Crystal record: Cu8SiGe3 (I4mm)

Cu8SiGe3 was modelled from Mg2Ge (Fm-3m) by replacing Mg by Cu, then relaxing it anew from a structure of space group P4/nmm, then replacing 25% of the Ge by Si in an ordered pattern.

The geometry is from r2SCAN (VASP, 500 eV cutoff) under symmetry constraints. Single-point runs followed with the hybrid HSE06 (VASP). Values from PBEsol (GPAW) and the machine-learned potential PET-OMAD-S follow a separate relaxation.

Computing times, on virtual CPUs of a shared Intel Xeon server
Method | k-points | One run
r2SCAN (VASP) | 6×6×6 | not given
r2SCAN (GPAW) | 6×6×6 | 2.9 min on 8 CPUs
PBEsol (GPAW) | 6×6×6 | 3.1 min on 4 CPUs
HSE06 (VASP) | 6×6×6 | not given
PET-OMAD-S | n/a | under 1 s on 1 CPU
One run is the wall time to compute the 12-atom cell from scratch, at fixed geometry with those k-points, plus any analysis of its bands, orbitals and charges, which differs between methods. HSE06 (VASP) takes its exact exchange from every second k-point along each axis.

HSE06 tends to make a metal's bands too wide and its moments too large, so a GGA is often nearer to measurement. The density of states is a broadened average over interpolated bands, and can be 20% or more from the value at the Fermi level itself. The k-mesh alone can make changes of about 3% in the density of states, so its trend here is hardly resolved.

data_Cu8SiGe3
_symmetry_space_group_name_H-M 'I4mm'
_symmetry_Int_Tables_number 107
_cell_length_a 5.208
_cell_length_b 5.208
_cell_length_c 11.815
_cell_angle_alpha 90
_cell_angle_beta 90
_cell_angle_gamma 90
loop_
_atom_site_label
_atom_site_fract_x
_atom_site_fract_y
_atom_site_fract_z
Cu1 0.2493 0.2493 0.2484
Cu2 0 0 0.9058
Cu3 0 0 0.3979
Cu4 0 0.5 0.0999
Si1 0 0 0.1076
Ge1 0 0 0.601
Ge2 0 0.5 0.3972

Method | Formation energy (eV/atom) | Volume per atom (Å³) | Density of states within 0.4 eV of E_F (states/eV per atom)
r2SCAN | 0.071 | 13.35 | 0.32
HSE06 | n/a | n/a | 0.25
PBEsol | 0.012 | 13.26 | 0.33
PET-OMAD-S | 0.001 | 13.15 | n/a

It has no band gap in r2SCAN. It has none in HSE06 either.

At 0 K, PET-OMAD-S finds almost no stiffness against one strain. In r2SCAN it is unstable against its elements.